Relaxed structures: ScNbO4

Hydrostatic pressure was applied to ScNbO4. The atoms and the lattice relaxed at each pressure.

ScNbO4 (P-4m2), at 2 GPa, relaxed in PBE (VASP):
{"group": "P-4m2", "cell": {"a": 3.506, "c": 5.231}, "sites": [["Nb", "1c", 0.5, 0.5, 0.5], ["O", "2g", 0, 0.5, 0.204], ["O", "2g", 0, 0.5, 0.6732], ["Sc", "1a", 0, 0, 0]]}

ScNbO4 (P-4m2), at 4 GPa, relaxed in PBE (VASP):
{"group": "P-4m2", "cell": {"a": 3.497, "c": 5.198}, "sites": [["Nb", "1c", 0.5, 0.5, 0.5], ["O", "2g", 0, 0.5, 0.2055], ["O", "2g", 0, 0.5, 0.6757], ["Sc", "1a", 0, 0, 0]]}

ScNbO4 (P-4m2), at 6 GPa, relaxed in PBE (VASP):
{"group": "P-4m2", "cell": {"a": 3.488, "c": 5.168}, "sites": [["Nb", "1c", 0.5, 0.5, 0.5], ["O", "2g", 0, 0.5, 0.2069], ["O", "2g", 0, 0.5, 0.678], ["Sc", "1a", 0, 0, 0]]}
